BaCd3Te4 (Pm-3m)

This crystal was built from BaO (Fm-3m) by replacing 75% of the Ba by Cd in an ordered pattern, then replacing O by Te.

How was it computed?
We optimised the atoms and lattice with plane-wave PBE in VASP, keeping the symmetry. For comparison we relaxed it with the machine-learned potential MACE-MPA-0.

Computing times, on virtual CPUs of a shared server
Method | k-points | One run
PBE (VASP) | 4×4×4 | 77 s on 1 CPU
MACE-MPA-0 | n/a | under 1 s on 1 CPU
One run is the wall time to compute the 8-atom cell from scratch, at fixed geometry with those k-points, plus any analysis of its bands, orbitals and charges, which differs between methods.

A machine-learned potential finds that this structure, once disturbed, distorts and gains at least 201 meV per atom.

Where are the atoms?
The crystal is cubic (Pm-3m). Its primitive cell in POSCAR format:
BaCd3Te4
1.0
0 0 -6.4738
0 -6.4738 0
-6.4738 0 0
Te Cd Ba
4 3 1
Direct
0.5 0.5 0.5
0.5 0 0
0 0.5 0
0 0 0.5
0 0 0
0 0.5 0.5
0.5 0 0.5
0.5 0.5 0

Ba has 6 Te at 3.24 Å; Cd has 6 Te at 3.24 Å.

What does the calculation predict?
Property | PBE | MACE-MPA-0
Formation energy (eV/atom) | −0.484 | −0.538
Volume per atom (Å³) | 33.91 | 33.51
Bulk modulus (GPa) | 35 | 35
Shear modulus (GPa) | 12 | 15
Highest TO phonon at Γ (cm⁻¹) | 172 | 158

It has no band gap in PBE.

What is known of its stability?
At 0 K, PBE finds it unstable, with imaginary vibration at the zone centre (down to 47i cm⁻¹).